Relaxed structures: TaPt2S2Se4

In TaPt2S2Se4, every Pt atom was replaced by Nb, Mo, Hf or W. Each began in the structure of TaPt2S2Se4, and the atoms and the lattice relaxed within its symmetry.

TaPt2S2Se4 (P3m1), relaxed in r2SCAN+rVV10 (our DFT code):
{"group": "P3m1", "cell": {"a": 3.589, "c": 17.242}, "sites": [["Pt", "1a", 0, 0, 0.006], ["Pt", "1a", 0, 0, 0.6713], ["S", "1b", "1/3", "2/3", 0.0773], ["S", "1c", "2/3", "1/3", 0.24], ["Se", "1b", "1/3", "2/3", 0.4145], ["Se", "1b", "1/3", "2/3", 0.7511], ["Se", "1c", "2/3", "1/3", 0.5913], ["Se", "1c", "2/3", "1/3", 0.9273], ["Ta", "1a", 0, 0, 0.3212]]}

TaPt2S2Se4 (P3m1), relaxed in vdW-DF3-opt1 (Quantum ESPRESSO):
{"group": "P3m1", "cell": {"a": 3.6, "c": 16.655}, "sites": [["Pt", "1a", 0, 0, 0.0041], ["Pt", "1a", 0, 0, 0.6735], ["S", "1b", "1/3", "2/3", 0.0778], ["S", "1c", "2/3", "1/3", 0.2367], ["Se", "1b", "1/3", "2/3", 0.4178], ["Se", "1b", "1/3", "2/3", 0.7562], ["Se", "1c", "2/3", "1/3", 0.5905], ["Se", "1c", "2/3", "1/3", 0.9226], ["Ta", "1a", 0, 0, 0.3208]]}

TaNb2S2Se4 (P3m1), relaxed in rVV10 (our DFT code):
{"group": "P3m1", "cell": {"a": 3.486, "c": 18.64}, "sites": [["Nb", "1a", 0, 0, 0.0109], ["Nb", "1a", 0, 0, 0.667], ["S", "1b", "1/3", "2/3", 0.0913], ["S", "1c", "2/3", "1/3", 0.2423], ["Se", "1b", "1/3", "2/3", 0.4134], ["Se", "1b", "1/3", "2/3", 0.7582], ["Se", "1c", "2/3", "1/3", 0.5758], ["Se", "1c", "2/3", "1/3", 0.919], ["Ta", "1a", 0, 0, 0.3221]]}

TaNb2S2Se4 (P3m1), relaxed in vdW-DF3-opt1 (Quantum ESPRESSO):
{"group": "P3m1", "cell": {"a": 3.411, "c": 18.348}, "sites": [["Nb", "1a", 0, 0, 0.0104], ["Nb", "1a", 0, 0, 0.6672], ["S", "1b", "1/3", "2/3", 0.0924], ["S", "1c", "2/3", "1/3", 0.241], ["Se", "1b", "1/3", "2/3", 0.4145], ["Se", "1b", "1/3", "2/3", 0.7593], ["Se", "1c", "2/3", "1/3", 0.5751], ["Se", "1c", "2/3", "1/3", 0.9177], ["Ta", "1a", 0, 0, 0.3224]]}

TaMo2S2Se4 (P3m1), unstable to distortion according to a learned potential, relaxed in r2SCAN+rVV10 (our DFT code):
{"group": "P3m1", "cell": {"a": 3.341, "c": 18.799}, "sites": [["Mo", "1a", 0, 0, 0.0118], ["Mo", "1a", 0, 0, 0.6671], ["S", "1b", "1/3", "2/3", 0.0898], ["S", "1c", "2/3", "1/3", 0.241], ["Se", "1b", "1/3", "2/3", 0.4125], ["Se", "1b", "1/3", "2/3", 0.7557], ["Se", "1c", "2/3", "1/3", 0.5784], ["Se", "1c", "2/3", "1/3", 0.9222], ["Ta", "1a", 0, 0, 0.3215]]}

TaMo2S2Se4 (P3m1), unstable to distortion according to a learned potential, relaxed in rVV10 (our DFT code):
{"group": "P3m1", "cell": {"a": 3.385, "c": 18.855}, "sites": [["Mo", "1a", 0, 0, 0.0121], ["Mo", "1a", 0, 0, 0.6673], ["S", "1b", "1/3", "2/3", 0.0908], ["S", "1c", "2/3", "1/3", 0.2398], ["Se", "1b", "1/3", "2/3", 0.4137], ["Se", "1b", "1/3", "2/3", 0.7575], ["Se", "1c", "2/3", "1/3", 0.5769], ["Se", "1c", "2/3", "1/3", 0.9207], ["Ta", "1a", 0, 0, 0.3211]]}

TaMo2S2Se4 (P3m1), unstable to distortion according to a learned potential, relaxed in vdW-DF3-opt1 (Quantum ESPRESSO):
{"group": "P3m1", "cell": {"a": 3.304, "c": 18.682}, "sites": [["Mo", "1a", 0, 0, 0.013], ["Mo", "1a", 0, 0, 0.6671], ["S", "1b", "1/3", "2/3", 0.0928], ["S", "1c", "2/3", "1/3", 0.2379], ["Se", "1b", "1/3", "2/3", 0.4136], ["Se", "1b", "1/3", "2/3", 0.7577], ["Se", "1c", "2/3", "1/3", 0.5763], ["Se", "1c", "2/3", "1/3", 0.9212], ["Ta", "1a", 0, 0, 0.3203]]}

TaHf2S2Se4 (P3m1), relaxed in vdW-DF3-opt1 (Quantum ESPRESSO):
{"group": "P3m1", "cell": {"a": 3.588, "c": 18.082}, "sites": [["Hf", "1a", 0, 0, 0.0108], ["Hf", "1a", 0, 0, 0.6656], ["S", "1b", "1/3", "2/3", 0.09], ["S", "1c", "2/3", "1/3", 0.2461], ["Se", "1b", "1/3", "2/3", 0.4133], ["Se", "1b", "1/3", "2/3", 0.7558], ["Se", "1c", "2/3", "1/3", 0.5751], ["Se", "1c", "2/3", "1/3", 0.9194], ["Ta", "1a", 0, 0, 0.3238]]}

TaW2S2Se4 (P3m1), unstable to distortion according to a learned potential, relaxed in r2SCAN+rVV10 (our DFT code):
{"group": "P3m1", "cell": {"a": 3.347, "c": 18.856}, "sites": [["S", "1b", "1/3", "2/3", 0.0898], ["S", "1c", "2/3", "1/3", 0.2416], ["Se", "1b", "1/3", "2/3", 0.4123], ["Se", "1b", "1/3", "2/3", 0.7541], ["Se", "1c", "2/3", "1/3", 0.5782], ["Se", "1c", "2/3", "1/3", 0.9235], ["Ta", "1a", 0, 0, 0.3218], ["W", "1a", 0, 0, 0.0123], ["W", "1a", 0, 0, 0.6663]]}

TaW2S2Se4 (P3m1), unstable to distortion according to a learned potential, relaxed in rVV10 (our DFT code):
{"group": "P3m1", "cell": {"a": 3.391, "c": 18.919}, "sites": [["S", "1b", "1/3", "2/3", 0.091], ["S", "1c", "2/3", "1/3", 0.2404], ["Se", "1b", "1/3", "2/3", 0.4135], ["Se", "1b", "1/3", "2/3", 0.7561], ["Se", "1c", "2/3", "1/3", 0.5766], ["Se", "1c", "2/3", "1/3", 0.9219], ["Ta", "1a", 0, 0, 0.3214], ["W", "1a", 0, 0, 0.0126], ["W", "1a", 0, 0, 0.6664]]}

TaW2S2Se4 (P3m1), unstable to distortion according to a learned potential, relaxed in vdW-DF3-opt1 (Quantum ESPRESSO):
{"group": "P3m1", "cell": {"a": 3.309, "c": 18.783}, "sites": [["S", "1b", "1/3", "2/3", 0.0935], ["S", "1c", "2/3", "1/3", 0.2388], ["Se", "1b", "1/3", "2/3", 0.4133], ["Se", "1b", "1/3", "2/3", 0.7561], ["Se", "1c", "2/3", "1/3", 0.5754], ["Se", "1c", "2/3", "1/3", 0.9228], ["Ta", "1a", 0, 0, 0.3206], ["W", "1a", 0, 0, 0.0138], ["W", "1a", 0, 0, 0.6658]]}

TaNb2S2Se4 (P3m1), held on the lattice of TaPt2S2Se4, relaxed in r2SCAN+rVV10 (our DFT code):
{"group": "P3m1", "cell": {"a": 3.59, "c": 17.244}, "sites": [["Nb", "1a", 0, 0, 0.0099], ["Nb", "1a", 0, 0, 0.6669], ["S", "1b", "1/3", "2/3", 0.0912], ["S", "1c", "2/3", "1/3", 0.2427], ["Se", "1b", "1/3", "2/3", 0.4156], ["Se", "1b", "1/3", "2/3", 0.759], ["Se", "1c", "2/3", "1/3", 0.5747], ["Se", "1c", "2/3", "1/3", 0.9167], ["Ta", "1a", 0, 0, 0.3232]]}

TaNb2S2Se4 (P3m1), held on the lattice of TaPt2S2Se4, relaxed in rVV10 (our DFT code):
{"group": "P3m1", "cell": {"a": 3.665, "c": 16.962}, "sites": [["Nb", "1a", 0, 0, 0.0108], ["Nb", "1a", 0, 0, 0.6669], ["S", "1b", "1/3", "2/3", 0.0927], ["S", "1c", "2/3", "1/3", 0.2411], ["Se", "1b", "1/3", "2/3", 0.4171], ["Se", "1b", "1/3", "2/3", 0.761], ["Se", "1c", "2/3", "1/3", 0.5727], ["Se", "1c", "2/3", "1/3", 0.9154], ["Ta", "1a", 0, 0, 0.3223]]}

TaNb2S2Se4 (P3m1), held on the lattice of TaPt2S2Se4, relaxed in vdW-DF3-opt1 (Quantum ESPRESSO):
{"group": "P3m1", "cell": {"a": 3.6, "c": 16.659}, "sites": [["Nb", "1a", 0, 0, 0.0102], ["Nb", "1a", 0, 0, 0.6669], ["S", "1b", "1/3", "2/3", 0.0936], ["S", "1c", "2/3", "1/3", 0.2401], ["Se", "1b", "1/3", "2/3", 0.4186], ["Se", "1b", "1/3", "2/3", 0.762], ["Se", "1c", "2/3", "1/3", 0.5719], ["Se", "1c", "2/3", "1/3", 0.9139], ["Ta", "1a", 0, 0, 0.3229]]}
